Relaxed structures: Pb2AlNbO6

The amount of F in Pb2AlNbO6 was varied, by putting it in place of one O atom (next to 2 Al) in cells of 20 and 10 atoms. In each cell the atoms and the lattice relaxed.

F substituting for O (next to 2 Al) in Pb2AlNbO6 (P4/mmm), 8.33% F, relaxed in PBEsol (VASP):
{"group": "Fmmm", "cell": {"a": 7.943, "b": 7.945, "c": 15.451}, "sites": [["Al", "8g", 0.2362, 0, 0.5], ["F", "4a", 0, 0, 0], ["Nb", "8d", 0.25, 0, 0.25], ["O", "4b", 0, 0, 0.5], ["O", "8e", 0.25, 0.25, 0], ["O", "8f", 0.25, 0.25, 0.25], ["O", "8i", 0, 0, 0.2558], ["O", "16n", 0.2414, 0, 0.1203], ["Pb", "16m", 0, 0.2444, 0.3841]]}

F substituting for O (next to 2 Al) in Pb2AlNbO6 (P4/mmm), 16.7% F, spin-polarized, relaxed in PBEsol (VASP):
10
Lattice="3.9791 0 0 0 3.9742 0 0 0 7.79" pbc="T T T"
O 1.99 0 0
F 0 1.987 0
Al 1.99 1.987 0
O 1.99 1.987 1.84
Pb 0 0 1.905
O 1.99 0 3.895
O 0 1.987 3.895
Nb 1.99 1.987 3.895
Pb 0 0 5.885
O 1.99 1.987 5.95
